Relaxed structures: MgZn4O5

Shear strain was applied to MgZn4O5 between [0001] and [11-20]. The strain is the decrease of the right angle between them, in hundredths of a radian. Indices refer to the conventional cell of the ordered crystal (R-3m). On the cubic axes of the simpler crystal in which Mg and Zn aren't told apart, [0001] is of the type <111> and [11-20] is of the type <110>. Only the atoms relaxed in the strained cells.

MgZn4O5 (R-3m), +1.12% shear strain between [0001] and [11-20], relaxed in PBE (VASP):
{"group": "P-1", "cell": {"a": 3.057, "b": 3.057, "c": 12.567, "alpha": 89.68, "beta": 83.33, "gamma": 60.0}, "sites": [["Mg", "1a", 0, 0, 0], ["O", "1g", 0, 0.5, 0.5], ["O", "2i", 0.1991, 0.9005, 0.7017], ["O", "2i", 0.3947, 0.3038, 0.9046], ["Zn", "2i", 0.2016, 0.3991, 0.1975], ["Zn", "2i", 0.4006, 0.7997, 0.3992]]}

MgZn4O5 (R-3m), +2.25% shear strain between [0001] and [11-20], relaxed in PBE (VASP):
{"group": "P-1", "cell": {"a": 3.057, "b": 3.057, "c": 12.55, "alpha": 89.36, "beta": 83.65, "gamma": 60.0}, "sites": [["Mg", "1a", 0, 0, 0], ["O", "1g", 0, 0.5, 0.5], ["O", "2i", 0.199, 0.9008, 0.7017], ["O", "2i", 0.3923, 0.3063, 0.9046], ["Zn", "2i", 0.202, 0.3988, 0.1976], ["Zn", "2i", 0.4007, 0.7995, 0.3992]]}

MgZn4O5 (R-3m), +3.38% shear strain between [0001] and [11-20], relaxed in PBE (VASP):
{"group": "P-1", "cell": {"a": 3.057, "b": 3.057, "c": 12.534, "alpha": 89.04, "beta": 83.96, "gamma": 60.01}, "sites": [["Mg", "1a", 0, 0, 0], ["O", "1g", 0, 0.5, 0.5], ["O", "2i", 0.1989, 0.9011, 0.7017], ["O", "2i", 0.3898, 0.3088, 0.9047], ["Zn", "2i", 0.2025, 0.3986, 0.1976], ["Zn", "2i", 0.4008, 0.7993, 0.3992]]}
